Re2STe3 (P-1)

The starting structure is a calculated one from the Open Quantum Materials Database.

Method
We optimised the atoms and lattice with plane-wave HSE06+D3 in VASP, keeping the symmetry. For comparison we relaxed it with r2SCAN+D3(BJ) (our DFT code) and the machine-learned potential PET-OMAD-S+D3(BJ).

Computing times, on virtual CPUs of a shared AMD EPYC server
Method | k-points | One run
HSE06+D3 (VASP) | 3×3×3 | not given
r2SCAN+D3(BJ) (our DFT code) | 4×4×4 | 1.9 min on 1 CPU
r2SCAN+D3(BJ)-ATM (our DFT code) | 4×4×4 | 62 s on 1 CPU
mTASK (VASP) | 4×4×4 | not given
PET-OMAD-S+D3(BJ) | n/a | under 1 s on 1 CPU
One run is the wall time to compute the 12-atom cell from scratch, at fixed geometry with those k-points, plus any analysis of its bands, orbitals and charges, which differs between methods. Semilocal runs correct the energies, forces and stresses of HSE06+D3 (VASP) for a coarse k-mesh, and a single run's time leaves them out.

Spin-orbit coupling is left out of the properties listed below, though the crystal holds Re and Te. The formation energy's elemental references include the S8 molecule. HSE06+D3 (VASP): In tests on layered crystals, this functional mostly had a layer's own lattice within 1%, but put the layers 2 to 3% too far apart. The HSE06+D3 k-mesh is coarse, which can put its gap about 0.05 eV off.

Structure
The crystal is triclinic (P-1). Its primitive cell in extended XYZ format, in Å:
12
Lattice="6.8349 -0.0002 0.0371 -3.3851 6.1448 0.0454 -1.6638 -1.1381 6.6891" pbc="T T T"
S 0.76 0.305 1.705
S 1.026 4.702 5.066
Te -2.527 4.379 4.922
Te 4.313 0.627 1.849
Te -0.763 3.659 1.352
Te 2.549 1.348 5.42
Te -0.687 1.584 5.199
Te 2.473 3.422 1.573
Re -0.587 1.22 0.04
Re 2.373 3.787 6.731
Re 2.283 1.065 0.104
Re -0.497 3.942 6.667

Stability
At 0 K, rVV10 in our DFT code finds no imaginary vibration at the zone centre.

Properties
Band gap (eV): HSE06+D3 gives 0.89, r2SCAN+D3(BJ) gives 0.52
Formation energy (eV/atom): r2SCAN+D3(BJ) gives −0.294, PET-OMAD-S+D3(BJ) gives −0.225
Volume per atom (Å³): HSE06+D3 gives 23.48, r2SCAN+D3(BJ) gives 23.83, PET-OMAD-S+D3(BJ) gives 21.59
Bulk modulus (GPa): PET-OMAD-S+D3(BJ) gives 70

In HSE06+D3 the gap is indirect. rVV10 in our DFT code disagrees on the bulk modulus, giving 47 GPa.